Relaxed structures from a DFT study of C on N's site in Si3N4 (P63/m)

They can include metastable forms and reference structures, such as a clean host or a free molecule. Learned potentials proposed many of the starting structures, and made any amorphous part.

A periodic cell (CN47Si36, charge -1), relaxed in r2SCAN:
84
Lattice="3.8028 -6.5866 5.8122 -7.6055 0 5.8122 -3.8028 -6.5866 -5.8122" pbc="T T T"
N -2.784 -8.764 -2.173
N -6.217 -6.392 -2.174
N -2.417 -4.585 -2.192
N -1.016 -11.057 -0.731
Si -3.601 -9.26 -0.722
N -5.191 -8.563 -0.73
N -8.999 -6.801 -0.731
N -1.465 -6.763 -0.732
Si -6.22 -5.436 -0.727
Si -1.597 -5.051 -0.734
N -4.812 -4.424 -0.731
N -1.365 -1.953 -0.732
Si -0.201 -10.506 0.728
N -7.605 -8.781 0.717
C 0.001 -8.78 0.73
N -2.844 -8.732 0.727
Si -6.012 -8.11 0.733
Si -8.982 -7.738 0.732
Si -1.393 -7.744 0.727
N -6.19 -6.384 0.729
N -2.42 -4.583 0.725
Si -4.014 -3.909 0.721
N -3.802 -2.194 0.733
Si -2.21 -1.521 0.72
Si -2.429 -12.028 2.182
Si -5.4 -11.652 2.184
N -1.012 -11.06 2.187
N -3.809 -10.982 2.181
Si -3.6 -9.261 2.178
N -5.189 -8.561 2.192
N -9.004 -6.799 2.192
N -1.469 -6.766 2.186
Si -6.222 -5.436 2.184
Si 1.386 -5.423 2.176
Si -9.192 -5.074 2.176
Si -1.597 -5.054 2.181
N -7.598 -4.392 2.179
N -4.816 -4.418 2.176
N -0.001 -4.383 2.18
Si -7.38 -2.675 2.18
Si 0.215 -2.67 2.184
N -1.369 -1.96 2.177
N -6.228 -11.203 3.64
Si -0.214 -10.496 3.615
N -7.605 -8.781 3.606
N -2.762 -8.786 3.621
Si 1.593 -8.109 3.614
Si -1.377 -7.738 3.615
N -6.195 -6.377 3.639
N 1.379 -6.386 3.621
N -2.426 -4.592 3.638
Si -4.014 -3.906 3.629
N -6.565 -2.188 3.637
N -3.801 -2.195 3.614
Si -2.213 -1.524 3.63
Si -5.178 -1.156 3.63
Si -7.818 -10.495 3.655
N 0.001 -8.781 3.677
Si -6.014 -8.108 3.655
Si -8.983 -7.74 3.654
Si -5.388 -11.662 5.091
N -3.795 -10.982 5.086
Si -3.575 -9.264 5.079
N -5.124 -8.521 5.081
N -1.427 -6.791 5.081
Si -6.218 -5.42 5.09
Si 1.371 -5.444 5.08
Si -1.598 -5.066 5.086
N -7.605 -4.381 5.085
N -4.82 -4.392 5.08
N -0.007 -4.394 5.086
Si -7.391 -2.668 5.085
N -6.227 -11.27 6.538
N -2.758 -8.784 6.536
Si -6.01 -8.093 6.539
Si -1.378 -7.74 6.533
N 1.379 -6.39 6.538
N -6.138 -6.342 6.538
N -2.434 -4.618 6.542
Si -4.018 -3.909 6.545
N -6.585 -2.168 6.542
N -5.124 -8.517 7.999
N -1.419 -6.792 7.989
N -4.82 -4.396 8.004

A periodic cell (CN47Si36, charge +1), relaxed in r2SCAN:
84
Lattice="3.8028 -6.5866 5.8122 -7.6055 0 5.8122 -3.8028 -6.5866 -5.8122" pbc="T T T"
N -2.79 -8.778 -2.164
N -6.169 -6.373 -2.191
N -2.42 -4.574 -2.203
Si -1.46 -7.695 -2.108
N -1.388 -1.962 -0.75
N -1.023 -11.155 -0.735
Si -3.629 -9.285 -0.718
N -5.205 -8.571 -0.72
N -8.982 -6.809 -0.719
N -1.539 -6.701 -0.734
Si -6.193 -5.435 -0.735
Si -1.612 -4.989 -0.73
N -4.805 -4.397 -0.75
C 0.003 -8.78 0.1
Si -0.193 -10.595 0.66
N -2.85 -8.741 0.732
Si -6.014 -8.097 0.743
Si -8.987 -7.745 0.745
Si -1.47 -7.7 0.661
N -6.17 -6.377 0.728
N -2.423 -4.567 0.735
Si -4.017 -3.899 0.719
N -3.799 -2.192 0.698
Si -2.211 -1.528 0.719
N -7.602 -8.779 0.828
N -1.012 -10.982 2.135
N -1.396 -6.798 2.136
Si -2.422 -12.016 2.164
Si -5.388 -11.661 2.178
N -3.805 -10.978 2.179
Si -3.61 -9.268 2.191
N -5.225 -8.574 2.223
N -8.969 -6.822 2.225
Si -6.212 -5.42 2.176
Si 1.387 -5.406 2.193
Si -9.175 -5.076 2.193
Si -1.586 -5.059 2.166
N -7.596 -4.392 2.18
N -4.815 -4.405 2.177
N 0.004 -4.381 2.18
Si -7.388 -2.675 2.165
Si 0.204 -2.669 2.177
N -1.374 -1.967 2.178
N 0.003 -8.779 3.507
N -6.205 -11.196 3.648
Si -0.209 -10.493 3.594
N -2.749 -8.782 3.607
Si 1.594 -8.108 3.593
Si -1.374 -7.738 3.595
N -6.206 -6.361 3.646
N 1.377 -6.396 3.607
N -2.432 -4.636 3.623
Si -4.004 -3.907 3.628
N -6.6 -2.155 3.624
N -3.8 -2.193 3.633
Si -2.213 -1.513 3.628
Si -5.182 -1.159 3.629
Si -7.808 -10.588 3.704
Si -5.933 -8.054 3.703
N -7.603 -8.779 4.242
Si -5.348 -11.673 5.094
N -3.771 -10.981 5.085
Si -3.513 -9.275 5.08
N -5.032 -8.482 5.076
N -1.403 -6.806 5.064
Si 1.333 -5.487 5.079
Si -6.222 -5.381 5.093
Si -1.607 -5.085 5.078
N -7.609 -4.362 5.086
N -4.815 -4.374 5.093
N -0.016 -4.409 5.085
Si -7.4 -2.646 5.079
N -6.207 -11.27 6.544
N -2.743 -8.782 6.545
Si -5.932 -8.042 6.471
Si -1.366 -7.738 6.533
N 1.374 -6.4 6.544
N -6.142 -6.326 6.544
N -2.434 -4.634 6.541
N -6.595 -2.154 6.541
Si -4.001 -3.909 6.556
N -5.187 -8.559 7.946
N -1.405 -6.792 7.991
N -4.809 -4.355 8.036

A periodic cell (CN47Si36, atomic moments summing to 0.5 μB), relaxed in r2SCAN:
84
Lattice="3.8028 -6.5866 5.8122 -7.6055 0 5.8122 -3.8028 -6.5866 -5.8122" pbc="T T T"
N -2.79 -8.764 -2.172
N -6.211 -6.388 -2.176
N -2.416 -4.593 -2.19
N -1.017 -11.051 -0.729
Si -3.615 -9.263 -0.726
N -5.199 -8.565 -0.729
N -8.995 -6.806 -0.729
N -1.457 -6.764 -0.729
Si -6.217 -5.436 -0.728
Si -1.594 -5.043 -0.73
N -4.813 -4.413 -0.737
N -1.375 -1.96 -0.737
Si -0.199 -10.574 0.727
N -7.605 -8.781 0.749
C 0.001 -8.781 0.728
N -2.852 -8.735 0.728
Si -6.015 -8.105 0.733
Si -8.985 -7.742 0.733
Si -1.452 -7.712 0.727
N -6.185 -6.381 0.728
N -2.422 -4.587 0.725
Si -4.014 -3.909 0.719
N -3.802 -2.195 0.699
Si -2.211 -1.521 0.719
Si -2.438 -12.032 2.181
Si -5.4 -11.658 2.18
N -1.016 -11.053 2.183
N -3.81 -10.981 2.18
Si -3.613 -9.264 2.184
N -5.2 -8.564 2.196
N -8.995 -6.807 2.196
N -1.459 -6.765 2.184
Si -6.215 -5.433 2.18
Si 1.389 -5.41 2.183
Si -9.183 -5.082 2.183
Si -1.595 -5.044 2.181
N -7.597 -4.395 2.18
N -4.815 -4.411 2.176
N 0.001 -4.381 2.18
Si -7.373 -2.681 2.181
Si 0.209 -2.666 2.18
N -1.376 -1.964 2.176
N -6.224 -11.207 3.64
Si -0.21 -10.509 3.614
N -2.77 -8.782 3.622
N 0 -8.781 3.561
Si 1.602 -8.1 3.614
Si -1.39 -7.735 3.614
N -6.194 -6.373 3.64
N 1.385 -6.382 3.622
N -2.426 -4.598 3.637
Si -4.011 -3.905 3.629
N -6.572 -2.184 3.637
N -3.802 -2.195 3.614
Si -2.216 -1.521 3.629
Si -5.179 -1.158 3.629
Si -7.81 -10.508 3.656
N -7.605 -8.781 3.723
Si -6.006 -8.096 3.656
Si -8.997 -7.74 3.656
Si -5.38 -11.672 5.086
N -3.795 -10.983 5.086
Si -3.57 -9.27 5.083
N -5.13 -8.528 5.083
N -1.416 -6.796 5.075
Si -6.214 -5.409 5.086
Si 1.363 -5.445 5.083
Si -1.599 -5.069 5.085
N -7.603 -4.381 5.086
N -4.817 -4.386 5.083
N -0.008 -4.394 5.086
Si -7.393 -2.665 5.085
N -6.219 -11.275 6.54
N -2.762 -8.78 6.537
Si -5.952 -8.058 6.54
Si -1.378 -7.74 6.531
N 1.383 -6.39 6.537
N -6.137 -6.334 6.54
N -2.434 -4.624 6.54
Si -4.012 -3.909 6.545
N -6.59 -2.165 6.54
N -5.129 -8.525 7.996
N -1.412 -6.795 7.988
N -4.817 -4.386 8.009

A periodic cell (CN47Si36, charge -1), relaxed in r2SCAN:
84
Lattice="3.8028 -6.5866 5.8122 -7.6055 0 5.8122 -3.8028 -6.5866 -5.8122" pbc="T T T"
N -2.788 -8.751 -2.178
N -6.184 -6.387 -2.186
N -2.424 -4.618 -2.156
N -1.08 -10.947 -0.743
Si -3.595 -9.263 -0.728
N -5.182 -8.559 -0.731
N -8.964 -6.805 -0.748
N -1.418 -6.785 -0.724
Si -6.215 -5.429 -0.735
Si -1.59 -5.063 -0.722
N -4.807 -4.415 -0.724
N -1.365 -1.962 -0.726
Si -0.225 -10.49 0.727
N -7.605 -8.782 0.723
N -0.044 -8.752 0.733
N -2.808 -8.744 0.727
Si -6.015 -8.104 0.725
Si -8.979 -7.717 0.727
Si -1.405 -7.723 0.73
N -6.184 -6.379 0.724
N -2.417 -4.61 0.736
Si -4.003 -3.916 0.724
N -3.795 -2.198 0.72
Si -2.205 -1.511 0.724
Si -2.429 -12.008 2.182
Si -5.409 -11.669 2.168
N -3.823 -10.983 2.161
N -1.076 -10.945 2.199
Si -3.598 -9.268 2.18
N -5.182 -8.559 2.178
N -8.967 -6.803 2.201
N -1.425 -6.78 2.188
Si -6.222 -5.432 2.183
Si 1.385 -5.438 2.174
Si -9.201 -5.061 2.174
Si -1.587 -5.059 2.186
N -7.583 -4.393 2.22
N -4.809 -4.421 2.176
N 0.006 -4.387 2.184
Si -7.396 -2.683 2.182
Si 0.221 -2.668 2.178
N -1.369 -1.972 2.174
N -6.241 -11.231 3.604
Si -7.814 -10.509 3.641
Si -0.203 -10.501 3.624
N -7.597 -8.792 3.646
N -2.791 -8.754 3.629
N 0.005 -8.779 3.636
Si -6.01 -8.11 3.637
Si 1.596 -8.101 3.632
Si -8.974 -7.746 3.64
Si -1.383 -7.747 3.628
N -6.187 -6.385 3.635
N 1.399 -6.377 3.634
N -2.429 -4.618 3.636
Si -4.014 -3.918 3.63
N -6.578 -2.176 3.632
N -3.794 -2.208 3.614
Si -2.208 -1.522 3.626
Si -5.171 -1.162 3.627
N -3.78 -10.982 5.036
Si -5.4 -11.652 5.086
Si -3.595 -9.272 5.082
N -5.163 -8.536 5.083
N -1.412 -6.798 5.083
Si -6.225 -5.443 5.092
Si 1.371 -5.419 5.082
Si -1.603 -5.075 5.086
N -7.6 -4.389 5.103
N -4.826 -4.411 5.083
N -0.02 -4.391 5.086
Si -7.385 -2.671 5.086
C -6.233 -11.164 6.536
N -2.78 -8.777 6.537
Si -6.034 -8.151 6.541
Si -1.381 -7.755 6.532
N -6.196 -6.398 6.54
N 1.409 -6.374 6.537
N -2.444 -4.631 6.53
Si -4.02 -3.908 6.538
N -6.579 -2.164 6.538
N -5.16 -8.527 8.001
N -1.402 -6.806 7.979
N -4.827 -4.406 7.988

A periodic cell (CN47Si36, charge +1), relaxed in r2SCAN:
84
Lattice="3.8028 -6.5866 5.8122 -7.6055 0 5.8122 -3.8028 -6.5866 -5.8122" pbc="T T T"
N -2.786 -8.77 -2.175
N -6.182 -6.388 -2.179
N -2.413 -4.611 -2.135
N -1.019 -11.001 -0.731
Si -3.595 -9.27 -0.725
N -5.175 -8.56 -0.724
N -9.009 -6.799 -0.731
N -1.418 -6.786 -0.722
Si -6.194 -5.44 -0.729
Si -1.58 -5.061 -0.696
N -4.804 -4.418 -0.72
N -1.376 -1.984 -0.725
Si -0.278 -10.42 0.728
N -7.602 -8.784 0.729
N -2.783 -8.771 0.729
N -0.025 -8.733 0.727
Si -6.011 -8.114 0.726
Si -8.979 -7.748 0.728
Si -1.411 -7.714 0.735
N -6.196 -6.382 0.729
N -2.417 -4.61 0.745
Si -4 -3.913 0.733
N -3.8 -2.199 0.724
Si -2.207 -1.528 0.729
Si -5.391 -11.662 2.149
Si -2.423 -12.03 2.181
N -3.799 -10.985 2.175
N -1.02 -10.999 2.186
Si -3.595 -9.267 2.181
N -5.179 -8.565 2.18
N -9.012 -6.802 2.191
N -1.418 -6.784 2.19
Si -6.19 -5.442 2.188
Si 1.393 -5.435 2.18
Si -1.583 -5.058 2.193
N -7.57 -4.395 2.224
N -4.806 -4.414 2.183
N 0.013 -4.397 2.181
Si -7.387 -2.676 2.187
Si 0.215 -2.679 2.181
N -1.372 -1.981 2.181
Si -9.149 -5.078 2.262
N -6.221 -11.208 3.59
Si -7.805 -10.511 3.622
Si -0.195 -10.505 3.641
N -7.61 -8.788 3.638
N -2.79 -8.757 3.631
N -0.004 -8.787 3.628
Si -6.017 -8.118 3.628
Si 1.587 -8.121 3.639
Si -1.384 -7.742 3.634
N -6.177 -6.394 3.64
N 1.425 -6.395 3.627
N -2.418 -4.607 3.638
Si -4.001 -3.913 3.635
N -6.594 -2.164 3.634
N -3.8 -2.195 3.633
Si -2.203 -1.525 3.633
Si -5.185 -1.163 3.62
Si -8.997 -7.754 3.651
Si -5.345 -11.663 5.007
N -3.769 -10.978 5.053
Si -3.582 -9.263 5.082
N -5.199 -8.609 5.092
N -1.405 -6.797 5.085
Si -6.206 -5.435 5.087
Si 1.38 -5.447 5.082
Si -1.587 -5.072 5.081
N -7.589 -4.396 5.096
N -4.816 -4.405 5.082
N 0.007 -4.401 5.084
Si -7.392 -2.674 5.09
C -6.201 -11.16 6.54
N -2.791 -8.763 6.54
Si -6.027 -8.105 6.538
Si -1.374 -7.747 6.533
N -6.167 -6.385 6.539
N 1.419 -6.388 6.538
N -2.425 -4.617 6.524
Si -4.009 -3.915 6.535
N -6.584 -2.169 6.541
N -5.199 -8.607 7.983
N -1.403 -6.799 7.983
N -4.816 -4.412 7.988

A periodic cell (CN47Si36, atomic moments summing to 0.5 μB), relaxed in r2SCAN:
84
Lattice="3.8028 -6.5866 5.8122 -7.6055 0 5.8122 -3.8028 -6.5866 -5.8122" pbc="T T T"
N -2.786 -8.76 -2.174
N -6.187 -6.385 -2.18
N -2.419 -4.614 -2.144
N -1.051 -10.976 -0.735
Si -3.595 -9.266 -0.725
N -5.177 -8.556 -0.724
N -8.995 -6.801 -0.737
N -1.416 -6.784 -0.722
Si -6.205 -5.434 -0.728
Si -1.586 -5.06 -0.704
N -4.806 -4.415 -0.72
N -1.37 -1.97 -0.725
Si -0.269 -10.445 0.73
N -7.602 -8.78 0.729
N -2.79 -8.762 0.729
N -0.023 -8.74 0.733
Si -6.012 -8.105 0.728
Si -8.979 -7.733 0.729
Si -1.405 -7.717 0.734
N -6.191 -6.379 0.729
N -2.418 -4.61 0.744
Si -4.002 -3.913 0.73
N -3.797 -2.198 0.724
Si -2.206 -1.518 0.727
Si -2.431 -12.019 2.182
Si -5.401 -11.662 2.158
N -3.813 -10.981 2.169
N -1.051 -10.976 2.194
Si -3.596 -9.266 2.182
N -5.18 -8.559 2.182
N -8.998 -6.801 2.196
N -1.419 -6.781 2.189
Si -6.205 -5.435 2.187
Si 1.387 -5.431 2.181
Si -9.167 -5.071 2.229
Si -1.586 -5.058 2.193
N -7.577 -4.39 2.215
N -4.809 -4.414 2.181
N 0.007 -4.389 2.186
Si -7.39 -2.676 2.183
Si 0.217 -2.671 2.181
N -1.37 -1.972 2.179
N -6.232 -11.216 3.599
Si -7.812 -10.506 3.633
Si -0.202 -10.503 3.635
N -7.604 -8.788 3.645
N -2.79 -8.753 3.631
N 0 -8.784 3.632
Si -6.014 -8.113 3.636
Si 1.592 -8.111 3.635
Si -8.986 -7.749 3.646
Si -1.381 -7.743 3.632
N -6.184 -6.387 3.64
N 1.413 -6.385 3.631
N -2.426 -4.611 3.638
Si -4.009 -3.911 3.634
N -6.587 -2.167 3.633
N -3.797 -2.197 3.626
Si -2.206 -1.521 3.632
Si -5.178 -1.16 3.624
Si -5.365 -11.66 5.037
N -3.774 -10.976 5.053
Si -3.587 -9.262 5.085
N -5.184 -8.575 5.092
N -1.407 -6.796 5.084
Si -6.218 -5.431 5.089
Si 1.372 -5.433 5.083
Si -1.597 -5.072 5.084
N -7.598 -4.389 5.099
N -4.823 -4.403 5.084
N -0.009 -4.395 5.087
Si -7.389 -2.671 5.089
C -6.227 -11.172 6.539
N -2.783 -8.765 6.539
Si -6.023 -8.108 6.541
Si -1.376 -7.748 6.534
N -6.181 -6.38 6.541
N 1.411 -6.381 6.539
N -2.437 -4.623 6.527
Si -4.015 -3.908 6.538
N -6.582 -2.165 6.541
N -5.182 -8.572 7.99
N -1.402 -6.799 7.982
N -4.823 -4.406 7.99

A periodic cell (CN95Si72, charge -1), relaxed in r2SCAN:
168
Lattice="0 13.1731 0 11.4083 6.5866 0 -3.8028 6.5866 -11.6244" pbc="T T T"
N -2.423 8.491 -10.897
N 1.039 10.978 -10.897
N 3.802 10.978 -10.896
Si -2.213 11.663 -10.897
Si 5.391 11.655 -10.897
Si 2.421 12.016 -10.897
N -2.34 13.416 -10.897
N 5.184 13.371 -10.897
N 1.371 15.137 -10.897
Si -0.212 15.849 -10.896
Si 7.403 15.844 -10.897
N -2.789 17.59 -10.897
N -0.001 17.565 -10.896
N 4.761 17.613 -10.897
C 7.605 17.564 -10.894
Si 1.59 18.24 -10.897
Si -1.381 18.605 -10.896
Si 6.216 18.599 -10.897
N 1.416 19.967 -10.897
N 5.184 21.758 -10.897
Si 3.594 22.436 -10.897
N -1.395 6.369 -9.435
Si -1.589 8.096 -9.448
N 0.004 8.781 -9.441
N 2.791 8.758 -9.442
Si 0.222 10.5 -9.44
N -1.326 11.237 -9.435
N 6.231 11.212 -9.442
N 2.384 12.964 -9.442
Si -2.415 14.336 -9.448
Si 5.178 14.318 -9.44
Si 2.21 14.69 -9.443
N 6.59 15.289 -9.435
N -1.016 15.368 -9.435
N 3.798 15.366 -9.441
Si 4.002 17.088 -9.448
N 2.409 17.783 -9.436
N 6.142 19.581 -9.435
Si 1.383 20.917 -9.443
Si 6.006 21.289 -9.44
N 7.604 21.96 -9.441
Si 7.813 23.673 -9.443
Si -1.381 5.428 -7.985
N -2.424 8.557 -7.994
Si 3.592 9.264 -7.988
N 1.038 10.981 -7.98
N 3.802 10.978 -7.989
Si -2.209 11.651 -8.007
Si 5.392 11.654 -7.988
Si 2.422 12.017 -7.988
N -2.397 13.383 -7.994
N 5.187 13.37 -7.981
N 1.373 15.139 -7.987
Si -0.209 15.85 -7.985
Si 7.391 15.847 -8.007
N -0.001 17.564 -7.977
N 4.819 17.58 -7.994
N 7.605 17.565 -7.952
Si 1.588 18.241 -7.985
Si 6.225 18.608 -8.008
N 1.413 19.967 -7.988
N 5.181 21.756 -7.981
N 8.62 24.174 -7.988
N -1.412 6.38 -6.534
Si 1.381 7.743 -6.535
Si -1.593 8.107 -6.543
N 0 8.782 -6.534
N 2.786 8.759 -6.535
Si 0.211 10.499 -6.537
Si 7.814 10.498 -6.535
N -1.369 11.21 -6.541
N 6.232 11.207 -6.535
N 2.388 12.967 -6.535
Si 5.183 14.328 -6.537
Si 2.211 14.693 -6.535
N -1.018 15.348 -6.534
N 6.589 15.34 -6.541
N 3.801 15.369 -6.534
Si 4.013 17.086 -6.544
N 2.427 17.792 -6.534
N 6.186 19.557 -6.541
Si 8.986 20.914 -6.543
Si 6.012 21.28 -6.537
N 7.605 21.956 -6.534
N -0.001 4.391 -5.091
Si 1.592 5.067 -5.078
Si -1.382 5.433 -5.078
N 1.409 6.793 -5.082
N 5.177 8.558 -5.082
Si 3.593 9.26 -5.084
N 1.019 10.997 -5.082
N 3.802 10.978 -5.086
N 8.623 10.998 -5.082
Si 5.394 11.655 -5.084
Si 2.419 12.018 -5.084
N 5.21 13.379 -5.082
N 1.375 15.143 -5.082
N 8.98 15.146 -5.09
Si -0.212 15.847 -5.078
Si 7.394 15.848 -5.092
N 4.822 17.583 -5.091
N 7.605 17.565 -5.076
Si 9.197 18.24 -5.092
Si 6.223 18.605 -5.092
N 9.012 19.965 -5.09
N -1.017 2.168 -3.629
N 2.433 4.623 -3.629
N 6.191 6.38 -3.636
Si 1.379 7.741 -3.626
Si 6.016 8.104 -3.632
N -0.003 8.782 -3.635
N 2.784 8.762 -3.633
N 7.606 8.781 -3.635
Si 0.207 10.498 -3.632
Si 7.817 10.498 -3.627
N 6.23 11.204 -3.633
N 2.392 12.968 -3.633
N 9.99 12.97 -3.629
Si 5.184 14.331 -3.632
Si 2.21 14.695 -3.626
Si 9.812 14.694 -3.635
N 6.589 15.346 -3.636
N 3.803 15.37 -3.635
Si 4.015 17.088 -3.635
N 10.034 17.794 -3.636
Si 8.987 20.912 -3.635
Si -0.214 2.674 -2.162
N -0.001 4.392 -2.218
Si 1.594 5.065 -2.163
Si 6.225 5.43 -2.183
N 1.406 6.796 -2.176
N 5.176 8.552 -2.18
Si 3.595 9.264 -2.182
N 1.014 11.001 -2.18
N 3.802 10.978 -2.194
N 8.621 10.993 -2.177
Si 5.391 11.655 -2.182
Si 2.421 12.015 -2.182
Si 10.027 12.022 -2.163
N 5.216 13.381 -2.18
N 1.379 15.144 -2.176
N 8.983 15.169 -2.189
Si 7.394 15.85 -2.183
N 4.84 17.568 -2.19
N 7.605 17.564 -2.178
Si 9.194 18.239 -2.183
N 8.991 19.956 -2.19
Si 4.024 3.914 -0.73
N 2.476 4.649 -0.735
N 6.187 6.377 -0.728
Si 1.388 7.749 -0.721
Si 8.982 7.731 -0.73
Si 6.014 8.103 -0.726
N 10.393 8.704 -0.735
N -0.002 8.787 -0.73
N 2.785 8.782 -0.733
N 7.601 8.779 -0.73
Si 0.207 10.5 -0.726
Si 7.805 10.501 -0.722
N 6.212 11.195 -0.733
N 2.409 12.956 -0.733
N 9.946 12.994 -0.735
Si 5.186 14.331 -0.726
Si 2.213 14.683 -0.721
Si 9.809 14.703 -0.73
N 6.594 15.344 -0.727
N 3.806 15.367 -0.73
N 10.033 17.799 -0.728

A periodic cell (CN95Si72, charge +1), relaxed in r2SCAN:
168
Lattice="0 13.1731 0 11.4083 6.5866 0 -3.8028 6.5866 -11.6244" pbc="T T T"
C 7.605 17.564 -11.512
Si -2.136 11.708 -10.96
Si 7.406 15.756 -10.96
Si 6.139 18.642 -10.96
N -2.407 8.512 -10.893
N 1.056 10.975 -10.886
N 3.803 10.978 -10.9
Si 5.393 11.642 -10.893
Si 2.434 12.022 -10.893
N -2.364 13.419 -10.894
N 5.174 13.358 -10.886
N 1.366 15.134 -10.895
Si -0.21 15.852 -10.889
N -2.787 17.596 -10.895
N 0 17.564 -10.887
N 4.772 17.59 -10.893
Si 1.588 18.239 -10.889
Si -1.378 18.602 -10.889
N 1.422 19.962 -10.895
N 5.179 21.773 -10.886
Si 3.584 22.443 -10.893
Si 0.212 10.491 -9.454
N -1.39 11.201 -9.482
Si 5.176 14.331 -9.454
N 6.593 15.364 -9.482
N 6.206 19.542 -9.481
Si 6.02 21.285 -9.454
N -1.396 6.367 -9.428
Si -1.579 8.086 -9.434
N 0.003 8.777 -9.443
N 2.786 8.76 -9.442
N 6.233 11.205 -9.442
N 2.391 12.967 -9.442
Si -2.41 14.349 -9.434
Si 2.206 14.688 -9.441
N -1.013 15.367 -9.427
N 3.797 15.369 -9.443
Si 3.99 17.084 -9.434
N 2.409 17.785 -9.428
Si 1.388 20.912 -9.441
N 7.609 21.959 -9.443
Si 7.816 23.678 -9.441
N 7.606 17.564 -8.111
Si -1.382 5.424 -7.972
N -2.428 8.541 -7.99
Si 3.599 9.258 -7.993
N 1.004 11.002 -7.998
N 3.803 10.978 -7.992
Si -2.209 11.664 -8.019
Si 5.394 11.661 -7.993
Si 2.416 12.014 -7.993
N -2.38 13.387 -7.99
N 5.223 13.389 -7.997
N 1.375 15.139 -7.984
Si 7.404 15.842 -8.019
Si -0.203 15.851 -7.972
N 4.808 17.592 -7.99
Si 1.586 18.245 -7.972
Si 6.215 18.601 -8.019
N 1.413 19.967 -7.984
N 5.182 21.716 -7.997
N 8.621 24.172 -7.985
N 0 17.564 -7.949
N -1.389 11.199 -6.559
N 6.591 15.364 -6.559
N 6.207 19.544 -6.559
N -1.401 6.369 -6.513
Si 1.385 7.747 -6.536
Si -1.59 8.095 -6.533
N -0.003 8.78 -6.536
N 2.788 8.764 -6.54
Si 0.201 10.498 -6.545
Si 7.81 10.499 -6.536
N 6.228 11.205 -6.54
N 2.394 12.964 -6.54
Si 5.189 14.337 -6.545
Si 2.214 14.687 -6.536
N -1.012 15.362 -6.513
N 3.803 15.373 -6.536
Si 4.003 17.089 -6.532
N 2.414 17.788 -6.513
Si 8.996 20.921 -6.532
Si 6.019 21.271 -6.545
N 7.61 21.953 -6.536
Si 1.59 5.078 -5.058
Si -1.39 5.425 -5.058
N 1.411 6.797 -5.077
N 5.179 8.55 -5.093
Si 3.596 9.26 -5.088
N 1.012 11 -5.093
N 3.803 10.978 -5.083
N 8.62 10.996 -5.078
Si 5.394 11.657 -5.088
Si 2.419 12.015 -5.088
N 5.218 13.383 -5.093
N 1.379 15.14 -5.077
N 8.979 15.122 -5.08
Si -0.199 15.843 -5.058
Si 7.4 15.845 -5.098
N 4.803 17.596 -5.08
N 7.606 17.564 -5.113
Si 9.198 18.246 -5.098
Si 6.219 18.602 -5.098
N 9.035 19.975 -5.079
N 0 4.391 -4.962
N -1.012 2.206 -3.588
N 2.399 4.606 -3.589
N 6.2 6.381 -3.647
Si 1.383 7.751 -3.632
Si 6.012 8.103 -3.638
N 0.001 8.782 -3.631
N 2.786 8.762 -3.632
N 7.606 8.783 -3.631
Si 0.209 10.503 -3.638
Si 7.807 10.496 -3.632
N 6.23 11.204 -3.633
N 10.023 12.947 -3.588
N 2.393 12.966 -3.632
Si 5.189 14.328 -3.638
Si 2.219 14.686 -3.631
Si 9.821 14.698 -3.624
N 3.803 15.368 -3.63
N 6.585 15.352 -3.647
Si 4.016 17.079 -3.624
N 10.032 17.787 -3.647
Si 8.981 20.916 -3.624
Si 6.238 5.436 -2.193
N 1.388 6.805 -2.165
N 5.171 8.548 -2.185
Si 3.594 9.265 -2.181
N 1.015 11.008 -2.185
N 3.803 10.978 -2.183
N 8.623 10.972 -2.165
Si 5.392 11.653 -2.181
Si 2.424 12.016 -2.181
N 5.224 13.377 -2.185
N 1.398 15.155 -2.165
N 8.98 15.189 -2.196
Si 7.384 15.857 -2.193
N 4.861 17.562 -2.196
N 7.606 17.564 -2.19
Si 9.195 18.226 -2.193
N 8.976 19.943 -2.196
Si -0.209 2.58 -2.112
Si 1.673 5.115 -2.112
Si 9.945 12.065 -2.112
N 0 4.391 -1.589
Si 4.092 3.894 -0.728
N 2.571 4.69 -0.733
N 6.189 6.373 -0.731
Si 8.932 7.682 -0.728
Si 1.375 7.782 -0.717
Si 5.992 8.093 -0.727
N 10.383 8.601 -0.733
N -0.008 8.807 -0.727
N 2.783 8.781 -0.726
N 7.588 8.762 -0.727
Si 0.211 10.524 -0.727
Si 7.784 10.472 -0.717
N 6.216 11.193 -0.725
N 2.41 12.96 -0.726
N 9.863 13.055 -0.733
Si 5.207 14.316 -0.727
Si 2.25 14.678 -0.717
Si 9.793 14.77 -0.728
N 6.598 15.347 -0.731
N 3.829 15.363 -0.727
N 10.03 17.8 -0.731
